Relaxed structures: TiPd4

Films of TiPd4 with (110) faces were cut to different thicknesses. Each has the bulk's composition, and bare surfaces. Indices refer to the conventional cell of the ordered crystal (I4/m). On the cubic axes of the simpler crystal in which Ti and Pd aren't told apart, (110) is of the type {210}. The in-plane lattice was held at the bulk's, and all atoms relaxed.

TiPd4 (I4/m), relaxed in r2SCAN+SOC:
{"group": "I4/m", "cell": {"a": 6.226, "c": 3.846}, "sites": [["Pd", "8h", 0.0987, 0.7032, 0.5], ["Ti", "2a", 0, 0, 0]]}

The (110) surface of TiPd4 (I4/m), 4.4 Å film, relaxed in r2SCAN:
5
Lattice="4.8008 0.0094 0 -1.5543 3.5272 0 0 0 16.4562" pbc="T T F"
Pd 0.723 0.318 6.593
Pd 1.618 2.819 7.374
Ti -0.777 1.764 8.228
Pd 1.629 0.718 9.082
Pd 2.524 3.218 9.864

The (110) surface of TiPd4 (I4/m), 4.4 Å film, relaxed in PBEsol:
5
Lattice="4.7621 0.0001 0 -1.5486 3.5143 0 0 0 16.4562" pbc="T T F"
Pd 0.718 0.316 6.616
Pd 1.591 2.799 7.373
Ti -0.774 1.757 8.228
Pd 1.623 0.715 9.083
Pd 2.495 3.198 9.84

The (110) surface of TiPd4 (I4/m), 4.4 Å film, relaxed in r2SCAN+SOC:
5
Lattice="4.8039 0.0152 0 -1.5511 3.5198 0 0 0 16.4562" pbc="T T F"
Pd 0.724 0.319 6.591
Pd 1.625 2.818 7.373
Ti -0.776 1.76 8.228
Pd 1.628 0.717 9.083
Pd 2.529 3.216 9.865

The (110) surface of TiPd4 (I4/m), 8.7 Å film, relaxed in r2SCAN:
10
Lattice="4.8008 0.0094 0 -1.5543 3.5272 0 0 0 20.8139" pbc="T T F"
Pd 0.781 0.344 6.61
Pd 1.677 2.845 7.353
Ti 4.021 1.772 8.251
Pd 1.633 0.719 9.08
Pd 2.46 3.19 9.982
Pd 0.009 2.11 10.832
Pd 2.391 1.054 11.734
Ti 0.002 0.001 12.563
Pd 0.792 2.455 13.461
Pd 3.243 1.429 14.204

The (110) surface of TiPd4 (I4/m), 8.7 Å film, relaxed in PBEsol:
10
Lattice="4.7621 0.0001 0 -1.5486 3.5143 0 0 0 20.8139" pbc="T T F"
Pd 0.775 0.341 6.643
Pd 1.645 2.823 7.382
Ti 3.982 1.755 8.26
Pd 1.616 0.712 9.1
Pd 2.433 3.17 9.982
Pd 0.006 2.101 10.832
Pd 2.372 1.045 11.714
Ti 0.006 0.003 12.554
Pd 0.794 2.448 13.432
Pd 3.213 1.416 14.171

The (110) surface of TiPd4 (I4/m), 8.7 Å film, relaxed in r2SCAN+SOC:
10
Lattice="4.8039 0.0152 0 -1.5511 3.5198 0 0 0 20.8139" pbc="T T F"
Pd 0.78 0.344 6.607
Pd 1.682 2.843 7.35
Ti 4.024 1.773 8.25
Pd 1.633 0.72 9.08
Pd 2.466 3.188 9.979
Pd 0.012 2.107 10.835
Pd 2.395 1.056 11.734
Ti 0.005 0.002 12.564
Pd 0.795 2.452 13.464
Pd 3.248 1.431 14.207

The (110) surface of TiPd4 (I4/m), 13.1 Å film, relaxed in r2SCAN:
15
Lattice="4.8008 0.0094 0 -1.5543 3.5272 0 0 0 25.1715" pbc="T T F"
Pd 0.774 0.341 6.59
Pd 1.668 2.841 7.335
Ti 4.008 1.766 8.216
Pd 1.626 0.716 9.066
Pd 2.465 3.192 9.963
Pd 0.017 2.114 10.85
Pd 2.413 1.063 11.713
Ti 0 0 12.586
Pd 0.833 2.473 13.458
Pd 3.229 1.423 14.322
Pd 0.782 0.345 15.209
Pd 1.621 2.82 16.106
Ti -0.761 1.771 16.956
Pd 1.578 0.695 17.836
Pd 2.472 3.196 18.581

The (110) surface of TiPd4 (I4/m), 13.1 Å film, relaxed in PBEsol:
15
Lattice="4.7621 0.0001 0 -1.5486 3.5143 0 0 0 25.1715" pbc="T T F"
Pd 0.764 0.337 6.643
Pd 1.634 2.819 7.385
Ti 3.969 1.749 8.245
Pd 1.607 0.708 9.105
Pd 2.433 3.17 9.986
Pd 0.012 2.104 10.863
Pd 2.389 1.053 11.719
Ti 0 0 12.586
Pd 0.824 2.461 13.453
Pd 3.201 1.411 14.308
Pd 0.781 0.344 15.186
Pd 1.607 2.806 16.067
Ti -0.755 1.766 16.926
Pd 1.579 0.696 17.787
Pd 2.449 3.178 18.529

The (110) surface of TiPd4 (I4/m), 13.1 Å film, relaxed in r2SCAN+SOC:
15
Lattice="4.8039 0.0152 0 -1.5511 3.5198 0 0 0 25.1715" pbc="T T F"
Pd 0.772 0.34 6.586
Pd 1.672 2.839 7.33
Ti 4.01 1.767 8.213
Pd 1.626 0.716 9.063
Pd 2.469 3.19 9.958
Pd 0.019 2.11 10.849
Pd 2.418 1.065 11.713
Ti 0 0 12.586
Pd 0.835 2.47 13.459
Pd 3.233 1.425 14.322
Pd 0.783 0.345 15.213
Pd 1.627 2.819 16.108
Ti -0.758 1.768 16.959
Pd 1.58 0.696 17.842
Pd 2.48 3.195 18.586
